Relaxed structures: BaNiO3

In BaNiO3, every O atom was replaced by S or Se. Each began in the structure of BaNiO3, and the atoms and the lattice relaxed within its symmetry.

BaNiO3 (P63mc), relaxed in PBEsol:
{"group": "P6_3mc", "cell": {"a": 5.587, "c": 4.792}, "sites": [["Ba", "2b", "1/3", "2/3", 0.0214], ["Ni", "2a", 0, 0, 0.2341], ["O", "6c", 0.1481, 0.2962, 0.4836]]}

BaNiS3 (P63/mmc), unstable to distortion according to a learned potential, relaxed in HISS:
{"group": "P6_3/mmc", "cell": {"a": 6.574, "c": 5.735}, "sites": [["Ba", "2d", "1/3", "2/3", 0.75], ["Ni", "2a", 0, 0, 0], ["S", "6h", 0.1523, 0.3045, 0.25]]}

BaNiSe3 (P63/mmc), unstable to distortion according to a learned potential, relaxed in HISS:
{"group": "P6_3/mmc", "cell": {"a": 6.837, "c": 6.075}, "sites": [["Ba", "2d", "1/3", "2/3", 0.75], ["Ni", "2a", 0, 0, 0], ["Se", "6h", 0.1551, 0.3102, 0.25]]}
